Crystal record: TaNbIr (Fmmm)

This crystal was derived from TaNbNi (Fmmm) by replacing Ni by Ir.

How was it computed?
Our DFT code relaxed the cell in r2SCAN, with our DFT code's soft PAW datasets, plane waves to 500 eV, Gaussian smearing of 0.1 eV. A copy was also relaxed with the hybrid HSE06 (our DFT code), PBEsol (our DFT code) and the machine-learned potential SevenNet-l3i5.

Computing times, on virtual CPUs of a shared AMD EPYC server
Method | k-points | One run
r2SCAN (our DFT code) | 9×9×9 | 51 s on 1 CPU
r2SCAN (VASP) | 9×9×9 | not given
PBEsol (our DFT code) | 9×9×9 | 35 s on 1 CPU
r2SCAN-L (VASP) | 9×9×9 | not given
r2SCAN (our DFT code, second run) | 9×9×9 | 37 s on 1 CPU
HSEsol (our DFT code) | 7×7×7 | 42 s on 4 CPUs
HSE06 (our DFT code) | 7×7×7 | 44 s on 4 CPUs
SevenNet-l3i5 | n/a | under 1 s on 1 CPU
PBEsol+DMFT (w2dynamics) | 8×8×8 | not given
One run is the wall time to compute the 6-atom cell from scratch, at fixed geometry with those k-points, plus any analysis of its bands, orbitals and charges, which differs between methods. DMFT's k-points and times are for primitive cells, which can have fewer atoms, and one run covers its bands and all the iterations of its loop.

HSE06 tends to make a metal's bands too wide and its moments too large, so a GGA is often nearer to measurement. The density of states is a broadened average over interpolated bands, and can be 20% or more from the value at the Fermi level itself.

Where are the atoms?
data_TaNbIr
_symmetry_space_group_name_H-M 'Fmmm'
_symmetry_Int_Tables_number 69
_cell_length_a 5.284
_cell_length_b 8.763
_cell_length_c 9.018
_cell_angle_alpha 90
_cell_angle_beta 90
_cell_angle_gamma 90
loop_
_atom_site_label
_atom_site_fract_x
_atom_site_fract_y
_atom_site_fract_z
Ir1 0.25 0.25 0.25
Nb1 0 0.3438 0
Ta1 0 0 0.1561

What is known of its stability?
At 0 K, PBEsol finds no imaginary vibration at the zone centre, though SevenNet-l3i5 finds a vibration that is very soft or unstable.

What does the calculation predict?
Property | r2SCAN | HSE06 | PBEsol | SevenNet-l3i5
Formation energy (eV/atom) | −0.451 | −0.517 | −0.383 | −0.445
Volume per atom (Å³) | 17.40 | 17.26 | 17.09 | 17.75
Bulk modulus (GPa) | n/a | n/a | 247 | 212
Density of states at E_F (states/eV per atom) | 0.82 | 0.65 | 0.83 | n/a
Shear modulus (GPa) | n/a | n/a | 82 | 19
Debye temperature from elasticity (K) | n/a | n/a | 302 | 150
Highest phonon at Γ (cm⁻¹) | n/a | 249 | 260 | 208

It has no band gap in r2SCAN, and the states at the Fermi level are mainly Nb d and Ta d. It has none in HSEsol or HSE06 either. Dynamical mean-field theory (PBEsol+DMFT in w2dynamics; U = 3 eV and J = 0.48 eV on Nb d) describes the paramagnet at 600 K. Such results depend on U and J. The paramagnet is a Fermi liquid. It has a mass enhancement of 1.1 and no large unscreened d moment.